SrAuP (P-6m2)

The starting structure is a calculated one from the Alexandria database (agm005606995).

Method
We optimised the atoms and lattice with plane-wave r2SCAN in VASP, keeping the symmetry. For comparison we relaxed it with PBEsol (VASP) and the machine-learned potential PET-OMat-S.

Computing times, on virtual CPUs of a shared AMD EPYC server
Method | k-points | One run
r2SCAN (VASP) | 8×8×3 | not given
r2SCAN (GPAW) | 8×8×3 | 8.1 min on 8 CPUs
PBEsol (VASP) | 8×8×3 | not given
r2SCAN-L (VASP) | 8×8×3 | not given
HSE06 (VASP) | 8×8×4 | not given
PET-OMat-S | n/a | under 1 s on 1 CPU
One run is the wall time to compute the 9-atom cell from scratch, at fixed geometry with those k-points, plus any analysis of its bands, orbitals and charges, which differs between methods. HSE06 (VASP) takes its exact exchange from every second k-point along each axis.

The formation energy's elemental references include orthorhombic P. The density of states is a broadened average over interpolated bands, and can be 20% or more from the value at the Fermi level itself.

Structure
The crystal is hexagonal (P-6m2). Its primitive cell in extended XYZ format, in Å:
9
Lattice="4.3307 0 0 -2.1654 3.7505 0 0 0 12.8297" pbc="T T T"
P 2.165 1.25 6.415
P 0 2.5 2.181
P 0 2.5 10.648
Sr 0 0 0
Sr 0 0 4.285
Sr 0 0 8.545
Au 0 2.5 6.415
Au 2.165 1.25 2.118
Au 2.165 1.25 10.712

Properties
Property | Method and value
Formation energy (eV/atom) | r2SCAN gives −1.046, PET-OMat-S gives −0.914
Volume per atom (Å³) | r2SCAN gives 23.15, PBEsol gives 22.49, PET-OMat-S gives 23.66
Bulk modulus (GPa) | PET-OMat-S gives 65
Density of states at E_F (states/eV per atom) | r2SCAN gives 0.14, PBEsol gives 0.22

It has no band gap in r2SCAN. It has none in HSE06 either.

Stability
At 0 K, PET-OMat-S finds no imaginary vibration in a supercell of 36 atoms.